FeSeS (P213)

The starting structure is a calculated one from the Open Quantum Materials Database.

The geometry is from HSE06 (our DFT code, 420 eV cutoff) under symmetry constraints. Values from r2SCAN (our DFT code) and the machine-learned potential PET-OMat-S follow a separate relaxation.

Computing times, on virtual CPUs of a shared AMD EPYC server
Method | k-points | One run
HSE06 (our DFT code) | 5×5×5 | 53 s on 4 CPUs
HSE06 (VASP) | 3×3×3 | not given
r2SCAN (our DFT code) | 5×5×5 | 34 s on 1 CPU
r2SCAN+rVV10 (our DFT code) | 5×5×5 | 28 s on 2 CPUs
TASK (VASP) | 5×5×5 | not given
HSE12 (our DFT code) | 3×3×3 | 68 s on 1 CPU
PET-OMat-S | n/a | under 1 s on 1 CPU
One run is the wall time to compute the 12-atom cell from scratch, at fixed geometry with those k-points, plus any analysis of its bands, orbitals and charges, which differs between methods. Semilocal runs correct the energies, forces and stresses of HSE06 (VASP) for a coarse k-mesh, and a single run's time leaves them out.

The properties listed below are for a state with no moment on Fe. The formation energy's elemental references include the S8 molecule. A review of the runs doubts the band gap from LDA (CP2K) and TASK (VASP), as the result may owe much to the strain of another method's geometry.

The crystal is cubic (P213). Its primitive cell in extended XYZ format, in Å:
12
Lattice="5.6081 0 0 0 5.6081 0 0 0 5.6081" pbc="T T T"
S 4.844 4.844 4.844
S 3.568 0.764 2.04
S 2.04 3.568 0.764
S 0.764 2.04 3.568
Fe 1.449 1.449 1.449
Fe 1.355 4.159 4.253
Fe 4.253 1.355 4.159
Fe 4.159 4.253 1.355
Se 3.549 3.549 3.549
Se 4.864 2.059 0.745
Se 0.745 4.864 2.059
Se 2.059 0.745 4.864

Fe has 3 S at 2.30 and 3 Se at 2.38 Å.

Property | HSE06 | r2SCAN | PET-OMat-S
Band gap (eV) | 2.35 | 0.65 | n/a
Formation energy (eV/atom) | −0.319 | −0.381 | −0.412
Volume per atom (Å³) | 14.70 | 14.54 | 14.48
Bulk modulus (GPa) | n/a | n/a | 138
Harmonic-mean electron mass (m_e) | n/a | 0.383 | n/a
Harmonic-mean hole mass (m_e) | n/a | 3.35 | n/a

In HSE06 the valence edge is mainly Fe d. PBEsol in our DFT code disagrees on the formation energy, giving −0.575 eV/atom. Local-orbital LDA in the program CP2K disagrees on the harmonic-mean electron mass, giving 0.496 m_e.

At 0 K, PBEsol in our DFT code finds no imaginary vibration at the zone centre.